Relaxed structures: Cd3HgZn2Te6

In Cd3HgZn2Te6, one Te atom in 18 (site 6 of 6) was replaced by Cl or Br. All runs used one cell of 36 atoms, in which the atoms and the lattice relaxed.

Cd3HgZn2Te6 (P1), relaxed in r2SCAN:
36
Lattice="2.0778 4.5214 -8.8223 -9.894 -6.7822 -0.0058 -9.8935 6.7815 -0.006" pbc="T T T"
Te -6.33 0 -8.562
Te -6.329 4.521 -8.562
Te -6.329 9.042 -8.562
Hg -4.682 2.26 -8.138
Hg -14.575 4.521 -8.144
Hg -4.682 6.782 -8.138
Te -9.972 2.26 -6.974
Te -0.079 4.521 -6.968
Te -9.972 6.781 -6.974
Cd -8.338 -0.001 -6.559
Cd -8.338 4.52 -6.559
Cd -8.338 9.042 -6.559
Te -13.714 -0.001 -5.428
Te -3.82 2.26 -5.423
Te -13.713 4.52 -5.428
Cd -12.056 2.26 -5.067
Cd -2.162 4.521 -5.061
Cd -12.056 6.781 -5.067
Te -7.236 0 -3.939
Te -17.13 2.26 -3.945
Te -7.236 4.521 -3.939
Zn -5.803 -2.261 -3.651
Zn -15.697 0 -3.657
Zn -5.803 2.261 -3.651
Te -10.705 -2.26 -2.574
Te -10.705 2.261 -2.575
Te -10.705 6.782 -2.575
Zn -9.287 -4.521 -2.239
Zn -9.287 0.001 -2.239
Zn -9.287 4.522 -2.239
Te -14.577 0 -1.253
Te -4.684 -2.26 -1.247
Te -4.683 2.261 -1.247
Cd -12.934 -2.261 -0.831
Cd -3.04 0 -0.825
Cd -12.934 2.261 -0.831

Cl substituting for Te (site 6 of 6) in Cd3HgZn2Te6 (P1), 1 in 18, relaxed in r2SCAN:
36
Lattice="2.0877 4.501 -8.8501 -9.9511 -6.7542 -0.0092 -9.9485 6.7503 -0.0079" pbc="T T T"
Cl -6.641 0.006 -8.697
Te -6.407 4.494 -8.618
Te -6.425 9.003 -8.557
Hg -4.718 6.75 -8.15
Hg -4.483 2.489 -8.088
Hg -14.434 4.255 -8.101
Te -10.041 2.255 -7.051
Te -0.092 4.493 -7.02
Te -10.05 6.747 -6.997
Cd -8.416 0 -6.665
Cd -8.389 4.5 -6.589
Cd -8.409 8.992 -6.52
Te -13.796 -0.007 -5.443
Te -13.784 4.517 -5.36
Te -3.834 2.236 -5.348
Cd -12.109 2.236 -5.095
Cd -2.153 4.506 -5.066
Cd -12.08 6.756 -5.039
Te -7.284 0 -4.039
Te -7.294 4.506 -3.959
Te -17.274 2.241 -3.893
Zn -5.885 -2.262 -3.684
Zn -15.795 -0.003 -3.707
Zn -5.863 2.258 -3.645
Te -10.758 -2.254 -2.576
Te -10.738 2.249 -2.616
Te -10.753 6.753 -2.537
Zn -9.318 -0.004 -2.293
Zn -9.378 -4.501 -2.154
Zn -9.325 4.5 -2.229
Te -4.696 -2.287 -1.324
Te -14.636 0.035 -1.332
Te -4.738 2.248 -1.255
Cd -13.027 -2.246 -0.888
Cd -3.084 -0.01 -0.857
Cd -12.939 2.249 -0.855

Cl substituting for Te (site 6 of 6) in Cd3HgZn2Te6 (P1), 1 in 18, relaxed in PBEsol:
36
Lattice="2.072 4.4629 -8.7499 -9.862 -6.6954 -0.005 -9.8596 6.692 -0.005" pbc="T T T"
Cl -6.53 0.007 -8.574
Te -6.35 4.466 -8.516
Te -6.368 8.919 -8.448
Hg -4.666 6.693 -8.055
Hg -4.461 2.479 -8
Hg -14.321 4.21 -8.003
Te -9.944 2.234 -6.969
Te -0.083 4.457 -6.943
Te -9.949 6.689 -6.914
Cd -8.327 0 -6.598
Cd -8.316 4.458 -6.509
Cd -8.338 8.919 -6.437
Te -13.663 -0.009 -5.372
Te -3.794 2.216 -5.299
Te -13.652 4.48 -5.301
Cd -11.996 2.216 -5.042
Cd -2.126 4.463 -5.013
Cd -11.965 6.7 -4.986
Te -7.216 0.001 -3.995
Te -7.228 4.467 -3.912
Te -17.12 2.221 -3.839
Zn -15.658 -0.001 -3.661
Zn -5.835 -2.242 -3.645
Zn -5.811 2.238 -3.611
Te -10.648 2.231 -2.582
Te -10.664 -2.235 -2.54
Te -10.662 6.697 -2.502
Zn -9.24 -0.004 -2.275
Zn -9.248 4.463 -2.204
Zn -9.288 -4.462 -2.106
Te -4.66 -2.27 -1.295
Te -14.515 0.038 -1.296
Te -4.691 2.23 -1.239
Cd -12.916 -2.222 -0.875
Cd -3.063 -0.013 -0.847
Cd -12.829 2.23 -0.838

Cl substituting for Te (site 6 of 6) in Cd3HgZn2Te6 (P1), 1 in 18, relaxed in HSE06:
36
Lattice="2.0721 4.5277 -8.8584 -9.9718 -6.7891 -0.0291 -9.9744 6.7931 -0.0303" pbc="T T T"
Cl -6.717 0.012 -8.734
Te -6.419 4.502 -8.645
Te -6.434 9.077 -8.594
Hg -4.798 6.791 -8.171
Hg -4.523 2.486 -8.102
Hg -14.506 4.321 -8.138
Te -10.073 2.279 -7.071
Te -0.1 4.515 -7.027
Te -10.063 6.792 -7.029
Cd -8.478 0.005 -6.675
Cd -8.416 4.53 -6.625
Cd -8.433 9.055 -6.567
Te -13.82 0.003 -5.506
Te -3.825 2.248 -5.378
Te -13.8 4.549 -5.418
Cd -12.145 2.254 -5.117
Cd -2.172 4.539 -5.079
Cd -12.108 6.798 -5.081
Te -7.304 0.002 -4.066
Te -17.317 2.262 -3.953
Te -7.311 4.533 -3.993
Zn -5.889 -2.271 -3.701
Zn -15.824 0.007 -3.748
Zn -5.865 2.273 -3.659
Te -10.809 -2.26 -2.603
Te -10.782 2.263 -2.628
Te -10.802 6.794 -2.567
Zn -9.355 -0.003 -2.315
Zn -9.362 4.53 -2.262
Zn -9.421 -4.521 -2.194
Te -4.707 -2.299 -1.315
Te -14.673 0.036 -1.345
Te -4.761 2.26 -1.239
Cd -13.074 -2.261 -0.897
Cd -3.105 -0.005 -0.853
Cd -12.991 2.265 -0.866

Br substituting for Te (site 6 of 6) in Cd3HgZn2Te6 (P1), 1 in 18, relaxed in r2SCAN:
36
Lattice="2.0974 4.505 -8.8754 -9.95 -6.7598 0.002 -9.9485 6.7577 0.0035" pbc="T T T"
Br -6.52 0.003 -8.66
Te -6.402 4.498 -8.621
Te -6.413 9.014 -8.584
Hg -4.713 6.757 -8.167
Hg -4.455 2.509 -8.102
Hg -14.403 4.244 -8.108
Te -10.05 2.263 -7.049
Te -0.101 4.492 -7.036
Te -10.044 6.755 -7.007
Cd -8.455 0.001 -6.604
Cd -8.387 4.504 -6.594
Cd -8.399 9.005 -6.555
Te -13.795 -0.005 -5.443
Te -3.836 2.238 -5.356
Te -13.784 4.521 -5.363
Cd -12.112 2.241 -5.085
Cd -2.16 4.509 -5.077
Cd -12.081 6.761 -5.053
Te -7.285 0.001 -4.008
Te -7.294 4.51 -3.963
Te -17.257 2.244 -3.917
Zn -5.877 -2.26 -3.684
Zn -15.788 -0.008 -3.701
Zn -5.86 2.264 -3.646
Te -10.761 -2.252 -2.576
Te -10.739 2.252 -2.606
Te -10.757 6.757 -2.546
Zn -9.32 -0.002 -2.266
Zn -9.381 -4.506 -2.237
Zn -9.322 4.504 -2.229
Te -4.689 -2.282 -1.322
Te -14.628 0.03 -1.324
Te -4.741 2.252 -1.252
Cd -13.022 -2.256 -0.872
Cd -3.078 0.001 -0.86
Cd -12.941 2.253 -0.841

Br substituting for Te (site 6 of 6) in Cd3HgZn2Te6 (P1), 1 in 18, relaxed in PBEsol:
36
Lattice="2.0817 4.4669 -8.7722 -9.8599 -6.7013 0.0065 -9.8583 6.699 0.0065" pbc="T T T"
Br -6.409 0.003 -8.536
Te -6.339 4.468 -8.515
Te -6.349 8.931 -8.472
Hg -4.658 6.7 -8.069
Hg -4.455 2.466 -8.018
Hg -14.313 4.234 -8.013
Te -9.948 2.243 -6.964
Te -0.088 4.455 -6.955
Te -9.94 6.696 -6.921
Cd -8.363 0 -6.531
Cd -8.309 4.463 -6.512
Cd -8.322 8.928 -6.47
Te -13.658 -0.007 -5.371
Te -3.795 2.217 -5.311
Te -13.65 4.485 -5.305
Cd -11.997 2.223 -5.033
Cd -2.133 4.466 -5.025
Cd -11.963 6.705 -4.996
Te -7.213 0.002 -3.959
Te -17.096 2.224 -3.862
Te -7.224 4.471 -3.913
Zn -15.645 -0.007 -3.651
Zn -5.82 -2.24 -3.643
Zn -5.804 2.244 -3.612
Te -10.648 2.234 -2.571
Te -10.668 -2.232 -2.538
Te -10.664 6.699 -2.507
Zn -9.291 -4.466 -2.195
Zn -9.241 -0.001 -2.247
Zn -9.243 4.465 -2.203
Te -4.653 -2.266 -1.288
Te -14.508 0.032 -1.281
Te -4.692 2.233 -1.235
Cd -12.91 -2.231 -0.856
Cd -3.057 -0.004 -0.846
Cd -12.829 2.232 -0.825

Br substituting for Te (site 6 of 6) in Cd3HgZn2Te6 (P1), 1 in 18, relaxed in HSE06:
36
Lattice="2.082 4.5306 -8.8869 -9.9682 -6.795 -0.0179 -9.9693 6.7967 -0.0183" pbc="T T T"
Br -6.571 0.008 -8.701
Te -6.416 4.512 -8.654
Te -6.422 9.076 -8.625
Hg -4.781 6.794 -8.188
Hg -4.512 2.498 -8.122
Hg -14.481 4.301 -8.15
Te -10.071 2.282 -7.073
Te -0.101 4.516 -7.045
Te -10.055 6.796 -7.04
Cd -8.498 0.004 -6.621
Cd -8.41 4.532 -6.631
Cd -8.419 9.06 -6.6
Te -13.811 0.001 -5.506
Te -3.827 2.249 -5.394
Te -13.795 4.549 -5.426
Cd -12.141 2.257 -5.114
Cd -2.173 4.538 -5.094
Cd -12.104 6.8 -5.092
Te -7.3 0.003 -4.036
Te -17.291 2.262 -3.977
Te -7.308 4.535 -3.998
Zn -5.875 -2.27 -3.701
Zn -15.809 -0.003 -3.74
Zn -5.857 2.278 -3.662
Te -10.808 -2.261 -2.602
Te -10.785 2.264 -2.622
Te -10.801 6.796 -2.573
Zn -9.417 -4.527 -2.278
Zn -9.356 0 -2.294
Zn -9.357 4.53 -2.265
Te -4.705 -2.294 -1.307
Te -14.665 0.029 -1.332
Te -4.76 2.263 -1.237
Cd -13.065 -2.27 -0.879
Cd -3.1 0.003 -0.851
Cd -12.991 2.267 -0.851
